Relaxed structures: MnFe3Pt

In MnFe3Pt, every Pt atom was replaced by Co or Pd. Each began in the structure of MnFe3Pt, and the atoms and the lattice relaxed within its symmetry.

MnFe3Pt (I4mm), spin-polarized, relaxed in r2SCAN (VASP):
{"group": "I4mm", "cell": {"a": 2.926, "c": 15.244}, "sites": [["Fe", "2a", 0, 0, 0.1981], ["Fe", "2a", 0, 0, 0.6097], ["Fe", "2a", 0, 0, 0.7892], ["Mn", "2a", 0, 0, 0.0074], ["Pt", "2a", 0, 0, 0.3956]]}

MnFe3Co (I4mm), spin-polarized, relaxed in PBEsol (VASP):
{"group": "I4mm", "cell": {"a": 2.79, "c": 14.028}, "sites": [["Co", "2a", 0, 0, 0.3996], ["Fe", "2a", 0, 0, 0.1983], ["Fe", "2a", 0, 0, 0.6], ["Fe", "2a", 0, 0, 0.8008], ["Mn", "2a", 0, 0, 0.0013]]}

MnFe3Co (I4mm), spin-polarized, relaxed in r2SCAN (VASP) (doubtful):
{"group": "I4mm", "cell": {"a": 2.888, "c": 14.418}, "sites": [["Co", "2a", 0, 0, 0.3939], ["Fe", "2a", 0, 0, 0.1993], ["Fe", "2a", 0, 0, 0.6079], ["Fe", "2a", 0, 0, 0.8026], ["Mn", "2a", 0, 0, 0.9963]]}

MnFe3Pd (I4mm), spin-polarized, relaxed in r2SCAN (VASP):
{"group": "I4mm", "cell": {"a": 2.919, "c": 15.304}, "sites": [["Fe", "2a", 0, 0, 0.1985], ["Fe", "2a", 0, 0, 0.61], ["Fe", "2a", 0, 0, 0.7888], ["Mn", "2a", 0, 0, 0.0073], ["Pd", "2a", 0, 0, 0.3953]]}

MnFe3Co (I4mm), held on the lattice of MnFe3Pt, spin-polarized, relaxed in PBEsol (VASP):
{"group": "I4mm", "cell": {"a": 2.859, "c": 14.925}, "sites": [["Co", "2a", 0, 0, 0.3984], ["Fe", "2a", 0, 0, 0.197], ["Fe", "2a", 0, 0, 0.6016], ["Fe", "2a", 0, 0, 0.8016], ["Mn", "2a", 0, 0, 0.0014]]}

MnFe3Co (I4mm), held on the lattice of MnFe3Pt, spin-polarized, relaxed in r2SCAN (VASP) (doubtful):
{"group": "I4mm", "cell": {"a": 2.926, "c": 15.242}, "sites": [["Co", "2a", 0, 0, 0.3917], ["Fe", "2a", 0, 0, 0.2011], ["Fe", "2a", 0, 0, 0.6098], ["Fe", "2a", 0, 0, 0.8035], ["Mn", "2a", 0, 0, 0.9939]]}
